Relaxed structures: HfTiSe2Te2

In HfTiSe2Te2, one Se atom in 8 was replaced by Br, I or Bi. All runs used one cell of 24 atoms, in which the atoms and the lattice relaxed.

HfTiSe2Te2 (P2/m), relaxed in PBE+D3(BJ) (VASP):
{"group": "P2/m", "cell": {"a": 6.335, "b": 3.657, "c": 6.427, "beta": 92.24}, "sites": [["Hf", "1f", 0, 0.5, 0.5], ["Se", "2m", 0.2437, 0, 0.686], ["Te", "2n", 0.2861, 0.5, 0.1701], ["Ti", "1a", 0, 0, 0]]}

HfTiSe2Te2 (P2/m), relaxed in optB88-vdW (CP2K):
{"group": "P2/m", "cell": {"a": 6.564, "b": 3.762, "c": 6.639, "beta": 93.48}, "sites": [["Hf", "1e", 0.5, 0.5, 0], ["Se", "2m", 0.3107, 0, 0.7722], ["Te", "2n", 0.1756, 0.5, 0.2725], ["Ti", "1a", 0, 0, 0]]}

Br substituting for Se in HfTiSe2Te2 (P2/m), 1 in 8, relaxed in PBE+D3(BJ) (VASP):
24
Lattice="-6.3204 0 -6.2798 6.5474 0 -6.508 0.1135 -7.3402 -6.3939" pbc="T T T"
Te -0.839 -5.527 -14.581
Hf 3.532 -5.421 -12.797
Ti 0.255 -3.717 -12.799
Hf -3.032 -5.513 -12.749
Se 4.614 -3.631 -11.304
Se -1.82 -3.709 -11.19
Te 1.292 -5.531 -11.02
Te 1.27 -1.847 -11.008
Te -5.164 -5.493 -10.894
Te 5.499 -1.852 -8.303
Te -0.935 -5.488 -8.188
Te -0.952 -1.814 -8.187
Se 2.185 -3.653 -7.988
Br 2.206 0 -7.971
Se -4.249 -3.687 -7.874
Se -4.282 0 -7.886
Ti 0.142 -3.623 -6.405
Hf 3.419 -1.919 -6.403
Hf -3.146 -1.827 -6.355
Ti -0.03 0 -6.34
Se 4.475 0 -4.938
Se -1.985 0 -4.788
Te 1.179 -1.809 -4.626
Ti -0.002 0 -0.011

Br substituting for Se in HfTiSe2Te2 (P2/m), 1 in 8, relaxed in optB88-vdW (CP2K):
24
Lattice="-6.3954 0 -6.4666 6.7612 0 -6.8384 0.1829 -7.5558 -6.6525" pbc="T T T"
Te -0.742 -5.693 -15.073
Hf 3.767 -5.566 -13.343
Ti 0.405 -3.839 -13.318
Hf -2.982 -5.671 -13.233
Se 4.859 -3.736 -11.902
Se -1.719 -3.82 -11.716
Te 1.476 -5.696 -11.567
Te 1.453 -1.898 -11.542
Te -5.126 -5.658 -11.356
Te 5.67 -1.908 -8.611
Te -0.908 -5.648 -8.425
Te -0.925 -1.863 -8.42
Se 2.297 -3.759 -8.237
Br 2.309 0 -8.245
Se -4.281 -3.797 -8.051
Se -4.318 0 -8.062
Ti 0.223 -3.717 -6.665
Hf 3.584 -1.99 -6.691
Hf -3.164 -1.885 -6.581
Ti 0.002 0 -6.581
Se 4.647 0 -5.285
Se -1.966 0 -5.053
Te 1.293 -1.86 -4.914
Ti -0.003 0 -0.01

I substituting for Se in HfTiSe2Te2 (P2/m), 1 in 8, relaxed in PBE+D3(BJ) (VASP):
24
Lattice="-6.3784 0 -6.3314 6.5347 0 -6.4863 0.0781 -7.39 -6.4089" pbc="T T T"
Te -0.93 -5.553 -14.611
Hf -3.115 -5.561 -12.782
Hf 3.49 -5.427 -12.777
Ti 0.181 -3.75 -12.831
Ti 0.155 0 -12.809
Se 4.557 -3.626 -11.291
Se -1.9 -3.764 -11.214
Te 1.219 -5.582 -11.057
Te -5.284 -5.508 -10.966
Te 1.173 -1.882 -11.043
Te 5.51 -1.871 -8.264
Te -0.946 -5.519 -8.187
Te -1.008 -1.837 -8.202
I 2.204 0 -8.167
Se 2.169 -3.687 -7.973
Se -4.287 -3.703 -7.895
Se -4.329 0 -7.908
Ti 0.103 -3.64 -6.422
Hf 3.412 -1.963 -6.368
Hf -3.193 -1.829 -6.373
Ti -0.066 0 -6.372
Se 4.44 0 -4.93
Se -2.038 0 -4.811
Te 1.141 -1.808 -4.648

I substituting for Se in HfTiSe2Te2 (P2/m), 1 in 8, relaxed in optB88-vdW (CP2K):
24
Lattice="-6.4984 0 -6.5693 6.7309 0 -6.8038 0.1162 -7.5953 -6.6866" pbc="T T T"
Te -0.899 -5.711 -15.146
Ti 0.273 -3.869 -13.387
Ti 0.233 0 -13.366
Hf -3.138 -5.711 -13.317
Hf 3.675 -5.565 -13.347
Se 4.743 -3.726 -11.903
Se -1.872 -3.869 -11.786
Te 1.338 -5.741 -11.639
Te 1.288 -1.929 -11.606
Te -5.327 -5.666 -11.489
Te 5.673 -1.929 -8.566
Te -1.015 -1.884 -8.46
I 2.285 0 -8.463
Te -0.942 -5.666 -8.449
Se 2.262 -3.789 -8.229
Se -4.353 -3.806 -8.112
Se -4.399 0 -8.124
Ti 0.156 -3.726 -6.701
Hf 3.558 -2.03 -6.661
Hf -3.254 -1.885 -6.631
Ti -0.077 0 -6.632
Se 4.587 0 -5.275
Se -2.065 0 -5.101
Te 1.221 -1.854 -4.952

Bi substituting for Se in HfTiSe2Te2 (P2/m), 1 in 8, relaxed in PBE+D3(BJ) (VASP):
24
Lattice="-6.2603 0 -6.2889 6.4674 0 -6.4994 0.1035 -7.3736 -6.3942" pbc="T T T"
Te -0.79 -5.527 -14.58
Hf -2.979 -5.544 -12.759
Ti 0.2 -3.672 -12.785
Ti 0.206 0 -12.777
Hf 3.426 -5.456 -12.733
Se 4.536 -3.638 -11.27
Se -1.828 -3.735 -11.165
Te 1.228 -5.537 -10.983
Te 1.244 -1.844 -11.005
Te -5.12 -5.53 -10.9
Bi 2.195 0 -8.376
Te 5.397 -1.827 -8.281
Te -0.967 -5.546 -8.176
Te -0.893 -1.846 -8.185
Se 2.141 -3.683 -7.967
Se -4.222 -3.691 -7.862
Se -4.227 0 -7.888
Ti 0.097 -3.702 -6.391
Hf -3.082 -1.829 -6.365
Hf 3.323 -1.918 -6.339
Ti 0.056 0 -6.341
Se 4.422 0 -4.891
Se -1.968 0 -4.793
Te 1.125 -1.837 -4.589

Bi substituting for Se in HfTiSe2Te2 (P2/m), 1 in 8, relaxed in optB88-vdW (CP2K):
24
Lattice="-6.3966 0 -6.5321 6.6922 0 -6.8343 0.1478 -7.5929 -6.6832" pbc="T T T"
Te -0.756 -5.686 -15.138
Ti 0.289 -3.772 -13.367
Hf -2.975 -5.712 -13.305
Hf 3.598 -5.62 -13.335
Ti 0.296 0 -13.35
Se 4.754 -3.746 -11.921
Se -1.79 -3.847 -11.77
Te 1.366 -5.7 -11.58
Te 1.367 -1.901 -11.602
Te -5.178 -5.692 -11.451
Bi 2.273 0 -8.662
Te 5.584 -1.882 -8.595
Te -0.904 -1.907 -8.455
Te -0.96 -5.711 -8.444
Se 2.241 -3.8 -8.224
Se -4.304 -3.793 -8.073
Se -4.309 0 -8.097
Ti 0.141 -3.821 -6.683
Hf 3.451 -1.973 -6.652
Hf -3.123 -1.881 -6.622
Ti 0.126 0 -6.636
Se 4.59 0 -5.259
Se -1.971 0 -5.11
Te 1.218 -1.893 -4.896
